Relaxed structures from a DFT study of interstitial Li in InP (F-43m)

They can include metastable forms and reference structures, such as a clean host or a free molecule. Learned potentials proposed many of the starting structures, and made any amorphous part.

A periodic cell (In27LiP27, charge +1), relaxed in r2SCAN+rVV10:
55
Lattice="-8.8286 0 8.8286 0 8.8286 8.8286 -8.8286 8.8286 0" pbc="T T T"
In -0.017 0.019 0.021
In -2.935 2.931 0.016
In -5.886 5.885 0.074
In -2.93 0.015 2.935
In -5.881 2.949 2.95
In -0.012 2.934 2.938
In -5.89 8.822 2.947
In -8.825 5.89 2.951
In -2.951 5.88 2.952
P -4.419 4.413 4.42
P -7.356 7.353 4.417
P -10.301 10.298 4.428
In -5.884 0.079 5.887
In -8.824 2.946 5.893
In -2.95 2.952 5.883
In -11.698 5.882 5.892
In -5.889 5.887 5.886
In -0.078 5.895 5.89
In -8.826 8.821 5.883
In -2.951 8.824 5.896
In -5.891 11.695 5.889
P -7.354 4.411 7.356
P -4.416 7.348 7.357
P -10.288 7.363 7.376
P -13.229 10.31 7.373
P -7.371 10.28 7.373
P -10.312 13.231 7.37
In -5.892 2.948 8.826
In -8.823 5.875 8.826
In -2.948 5.891 8.827
In -11.768 8.833 8.835
In -5.88 8.82 8.824
In -8.83 11.774 8.83
P -10.302 4.417 10.305
P -13.229 7.364 10.313
P -7.373 7.366 10.289
P -16.178 10.298 10.306
P -10.3 10.303 10.302
P -4.424 10.293 10.304
P -13.234 13.23 10.291
P -7.368 13.229 10.315
P -10.3 16.175 10.306
In -5.891 5.886 11.699
In -8.833 8.834 11.769
In -11.774 11.771 11.772
P -10.315 7.37 13.231
P -13.234 10.284 13.236
P -7.369 10.309 13.232
P -10.289 13.226 13.235
P -16.18 13.246 13.26
P -13.247 16.17 13.254
Li -14.724 14.745 14.707
P -10.301 10.296 16.182
P -13.253 13.24 16.18
P -16.18 16.177 16.186

A periodic cell (In64LiP64, charge +1), relaxed in r2SCAN+rVV10:
129
Lattice="-11.7714 0 11.7714 0 11.7714 11.7714 -11.7714 11.7714 0" pbc="T T T"
In -0.013 0.013 0.012
In -2.943 2.942 0.005
In -5.873 5.872 0.013
In -8.828 8.827 0.082
In -2.942 0.003 2.943
In -5.881 2.941 2.943
In -0.004 2.942 2.944
In -2.943 5.88 2.943
In -8.824 5.881 2.952
In -11.775 8.832 2.952
In -5.88 8.825 2.952
In -8.832 11.775 2.952
P -4.415 4.413 4.416
P -7.356 7.356 4.416
P -10.299 10.298 4.416
P -13.241 13.239 4.416
In -5.873 0.012 5.874
In -2.942 2.941 5.882
In -8.824 2.953 5.88
In -11.769 5.888 5.887
In -5.885 5.886 5.886
In -0.012 5.873 5.874
In -14.705 8.831 5.882
In -8.828 8.827 5.888
In -2.953 8.825 5.88
In -11.77 11.769 5.887
In -5.888 11.77 5.888
In -8.832 14.705 5.882
P -7.356 4.415 7.357
P -10.299 7.356 7.357
P -4.415 7.357 7.357
P -13.241 10.298 7.358
P -7.357 10.299 7.357
P -16.186 13.24 7.361
P -10.3 13.24 7.357
P -13.242 16.185 7.361
In -8.827 0.087 8.828
In -11.776 2.953 8.832
In -5.88 2.953 8.825
In -14.705 5.88 8.832
In -8.828 5.888 8.828
In -2.952 5.882 8.825
In -17.574 8.826 8.83
In -11.769 8.827 8.829
In -5.888 8.828 8.828
In -0.084 8.83 8.829
In -14.704 11.774 8.826
In -8.829 11.768 8.828
In -2.953 11.777 8.832
In -11.776 14.704 8.825
In -5.882 14.704 8.832
In -8.829 17.576 8.829
P -10.299 4.415 10.299
P -13.241 7.355 10.3
P -7.357 7.357 10.3
P -16.169 10.31 10.314
P -10.3 10.298 10.3
P -4.416 10.3 10.3
P -13.242 13.242 10.302
P -7.357 13.24 10.3
P -19.114 13.259 10.314
P -16.185 16.186 10.302
P -10.313 16.169 10.313
P -13.258 19.116 10.313
In -8.832 2.953 11.776
In -11.77 5.885 11.771
In -5.887 5.888 11.77
In -14.704 8.823 11.777
In -8.829 8.828 11.769
In -2.952 8.833 11.776
In -17.651 11.776 11.777
In -11.769 11.768 11.769
In -5.887 11.77 11.771
In -14.714 14.715 11.77
In -8.825 14.704 11.776
In -11.777 17.652 11.777
P -13.241 4.414 13.242
P -16.186 7.358 13.243
P -10.3 7.356 13.241
P -13.243 10.301 13.242
P -7.358 10.299 13.241
P -22.068 13.242 13.242
P -16.182 13.246 13.245
P -10.303 13.242 13.242
P -4.415 13.239 13.242
P -19.127 16.186 13.242
P -13.246 16.182 13.246
P -7.359 16.184 13.243
P -16.186 19.128 13.243
P -13.241 22.067 13.243
P -19.115 10.312 13.258
P -10.312 19.115 13.258
In -8.833 5.881 14.705
In -11.777 8.824 14.704
In -5.881 8.833 14.705
In -14.714 11.771 14.714
In -8.825 11.776 14.704
In -17.658 14.715 14.714
In -11.77 14.715 14.714
In -14.714 17.659 14.714
P -13.243 7.359 16.187
P -16.186 10.302 16.186
P -10.313 10.312 16.169
P -19.127 13.242 16.186
P -13.246 13.246 16.182
P -7.36 13.241 16.186
P -22.069 16.185 16.187
P -16.182 16.183 16.182
P -10.301 16.186 16.185
P -19.115 19.116 16.17
P -13.242 19.127 16.186
P -16.186 22.067 16.187
In -8.829 8.828 17.573
In -11.777 11.777 17.651
In -14.714 14.715 17.658
In -17.652 17.651 17.651
P -13.26 10.314 19.115
P -16.186 13.243 19.126
P -10.313 13.259 19.115
P -19.116 16.169 19.117
P -13.242 16.186 19.127
P -22.064 19.137 19.138
P -16.17 19.114 19.115
P -19.137 22.061 19.138
Li -20.606 20.624 20.592
P -13.242 13.242 22.068
P -16.186 16.184 22.069
P -19.137 19.134 22.064
P -22.062 22.063 22.063

A periodic cell (In27LiP27, charge +1), relaxed in HSE06:
55
Lattice="-8.8286 0 8.8286 0 8.8286 8.8286 -8.8286 8.8286 0" pbc="T T T"
In -0.017 0.019 0.021
In -2.935 2.931 0.016
In -5.886 5.885 0.074
In -2.93 0.015 2.935
In -5.881 2.949 2.95
In -0.012 2.934 2.938
In -5.89 8.822 2.947
In -8.825 5.89 2.951
In -2.951 5.88 2.952
P -4.419 4.413 4.42
P -7.356 7.353 4.417
P -10.301 10.298 4.428
In -5.884 0.079 5.887
In -8.824 2.946 5.893
In -2.95 2.952 5.883
In -11.698 5.882 5.892
In -5.889 5.887 5.886
In -0.078 5.895 5.89
In -8.826 8.821 5.883
In -2.951 8.824 5.896
In -5.891 11.695 5.889
P -7.354 4.411 7.356
P -4.416 7.348 7.357
P -10.288 7.363 7.376
P -13.229 10.31 7.373
P -7.371 10.28 7.373
P -10.312 13.231 7.37
In -5.892 2.948 8.826
In -8.823 5.875 8.826
In -2.948 5.891 8.827
In -11.768 8.833 8.835
In -5.88 8.82 8.824
In -8.83 11.774 8.83
P -10.302 4.417 10.305
P -13.229 7.364 10.313
P -7.373 7.366 10.289
P -16.178 10.298 10.306
P -10.3 10.303 10.302
P -4.424 10.293 10.304
P -13.234 13.23 10.291
P -7.368 13.229 10.315
P -10.3 16.175 10.306
In -5.891 5.886 11.699
In -8.833 8.834 11.769
In -11.774 11.771 11.772
P -10.315 7.37 13.231
P -13.234 10.284 13.236
P -7.369 10.309 13.232
P -10.289 13.226 13.235
P -16.18 13.246 13.26
P -13.247 16.17 13.254
Li -14.724 14.745 14.707
P -10.301 10.296 16.182
P -13.253 13.24 16.18
P -16.18 16.177 16.186

A periodic cell (In27LiP27, net moment 1 μB), relaxed in HSE06:
55
Lattice="-8.8286 0 8.8286 0 8.8286 8.8286 -8.8286 8.8286 0" pbc="T T T"
In -2.939 2.936 0.01
In -8.839 8.834 0.021
In -5.892 5.89 0.068
In -5.883 2.947 2.946
In -8.832 5.895 2.943
In -2.947 5.882 2.949
In -11.756 8.831 2.939
In -5.898 8.829 2.944
In -8.832 11.762 2.946
P -4.415 4.411 4.419
P -7.359 7.35 4.418
P -10.305 10.3 4.42
In -5.884 0.063 5.891
In -8.829 2.945 5.892
In -2.944 2.947 5.888
In -11.706 5.886 5.883
In -5.888 5.888 5.888
In -0.071 5.89 5.895
In -8.832 8.828 5.879
In -2.946 8.83 5.896
In -5.891 11.699 5.885
P -7.357 4.41 7.36
P -10.29 7.36 7.369
P -4.415 7.353 7.361
P -13.236 10.309 7.367
P -7.37 10.28 7.371
P -10.315 13.232 7.372
In -5.889 2.946 8.83
In -8.827 5.88 8.828
In -2.943 5.893 8.834
In -11.774 8.833 8.828
In -5.88 8.829 8.83
In -8.833 11.772 8.83
P -10.298 4.413 10.306
P -13.234 7.363 10.314
P -7.367 7.362 10.293
P -16.185 10.302 10.301
P -10.303 10.297 10.302
P -4.414 10.296 10.308
P -13.235 13.23 10.29
P -7.367 13.229 10.314
P -10.302 16.18 10.302
In -5.882 5.886 11.707
In -8.83 8.835 11.772
In -11.774 11.773 11.772
P -10.311 7.365 13.236
P -13.234 10.28 13.233
P -7.363 10.307 13.24
P -10.287 13.228 13.236
P -16.177 13.251 13.259
P -13.252 16.171 13.253
Li -14.724 14.744 14.707
P -10.298 10.297 16.191
P -13.256 13.244 16.178
P -16.181 16.174 16.181

A periodic cell (In27LiP27, charge +1), relaxed in DD-RSH-CAM:
55
Lattice="-8.8286 0 8.8286 0 8.8286 8.8286 -8.8286 8.8286 0" pbc="T T T"
In -0.017 0.019 0.021
In -2.935 2.931 0.016
In -5.886 5.885 0.074
In -2.93 0.015 2.935
In -5.881 2.949 2.95
In -0.012 2.934 2.938
In -5.89 8.822 2.947
In -8.825 5.89 2.951
In -2.951 5.88 2.952
P -4.419 4.413 4.42
P -7.356 7.353 4.417
P -10.301 10.298 4.428
In -5.884 0.079 5.887
In -8.824 2.946 5.893
In -2.95 2.952 5.883
In -11.698 5.882 5.892
In -5.889 5.887 5.886
In -0.078 5.895 5.89
In -8.826 8.821 5.883
In -2.951 8.824 5.896
In -5.891 11.695 5.889
P -7.354 4.411 7.356
P -4.416 7.348 7.357
P -10.288 7.363 7.376
P -13.229 10.31 7.373
P -7.371 10.28 7.373
P -10.312 13.231 7.37
In -5.892 2.948 8.826
In -8.823 5.875 8.826
In -2.948 5.891 8.827
In -11.768 8.833 8.835
In -5.88 8.82 8.824
In -8.83 11.774 8.83
P -10.302 4.417 10.305
P -13.229 7.364 10.313
P -7.373 7.366 10.289
P -16.178 10.298 10.306
P -10.3 10.303 10.302
P -4.424 10.293 10.304
P -13.234 13.23 10.291
P -7.368 13.229 10.315
P -10.3 16.175 10.306
In -5.891 5.886 11.699
In -8.833 8.834 11.769
In -11.774 11.771 11.772
P -10.315 7.37 13.231
P -13.234 10.284 13.236
P -7.369 10.309 13.232
P -10.289 13.226 13.235
P -16.18 13.246 13.26
P -13.247 16.17 13.254
Li -14.724 14.745 14.707
P -10.301 10.296 16.182
P -13.253 13.24 16.18
P -16.18 16.177 16.186

A periodic cell (In27LiP27, net moment 1 μB), relaxed in DD-RSH-CAM:
55
Lattice="-8.8286 0 8.8286 0 8.8286 8.8286 -8.8286 8.8286 0" pbc="T T T"
In -2.94 2.937 0.009
In -8.839 8.834 0.019
In -5.891 5.89 0.07
In -5.883 2.947 2.946
In -8.83 5.894 2.944
In -2.947 5.881 2.949
In -11.758 8.831 2.939
In -5.897 8.828 2.945
In -8.832 11.764 2.946
P -4.415 4.411 4.419
P -7.358 7.351 4.418
P -10.304 10.299 4.42
In -5.885 0.065 5.89
In -8.829 2.945 5.892
In -2.944 2.947 5.886
In -11.704 5.886 5.885
In -5.888 5.887 5.888
In -0.073 5.891 5.893
In -8.831 8.827 5.88
In -2.946 8.83 5.896
In -5.89 11.697 5.886
P -7.357 4.41 7.359
P -10.289 7.361 7.371
P -4.415 7.353 7.36
P -13.235 10.309 7.369
P -7.371 10.28 7.372
P -10.315 13.232 7.372
In -5.89 2.946 8.829
In -8.827 5.879 8.828
In -2.945 5.894 8.833
In -11.772 8.833 8.829
In -5.88 8.828 8.83
In -8.833 11.772 8.831
P -10.299 4.413 10.306
P -13.232 7.364 10.315
P -7.369 7.363 10.292
P -16.185 10.301 10.301
P -10.303 10.298 10.302
P -4.415 10.296 10.307
P -13.234 13.23 10.29
P -7.368 13.229 10.315
P -10.302 16.18 10.303
In -5.884 5.887 11.705
In -8.831 8.835 11.772
In -11.773 11.772 11.773
P -10.312 7.366 13.234
P -13.233 10.281 13.233
P -7.364 10.307 13.238
P -10.287 13.228 13.235
P -16.175 13.251 13.26
P -13.253 16.17 13.255
Li -14.724 14.744 14.708
P -10.299 10.297 16.19
P -13.257 13.245 16.176
P -16.179 16.173 16.181
